Relaxed structures: VTe2

In VTe2, every Te atom was replaced by S or Se. Each began in the structure of VTe2, and the atoms and the lattice relaxed within its symmetry.

VS2 (P63/mmc), spin-polarized, relaxed in r2SCAN+rVV10:
{"group": "P6_3/mmc", "cell": {"a": 3.174, "c": 12.183}, "sites": [["S", "4f", "1/3", "2/3", 0.6285], ["V", "2c", "1/3", "2/3", 0.25]]}

VS2 (P63/mmc), spin-polarized, relaxed in rVV10:
{"group": "P6_3/mmc", "cell": {"a": 3.211, "c": 12.055}, "sites": [["S", "4f", "1/3", "2/3", 0.6261], ["V", "2c", "1/3", "2/3", 0.25]]}

VSe2 (P63/mmc), spin-polarized, relaxed in r2SCAN+rVV10:
{"group": "P6_3/mmc", "cell": {"a": 3.333, "c": 12.858}, "sites": [["Se", "4f", "1/3", "2/3", 0.6269], ["V", "2c", "1/3", "2/3", 0.25]]}

VSe2 (P63/mmc), spin-polarized, relaxed in rVV10:
{"group": "P6_3/mmc", "cell": {"a": 3.378, "c": 12.801}, "sites": [["Se", "4f", "1/3", "2/3", 0.6246], ["V", "2c", "1/3", "2/3", 0.25]]}
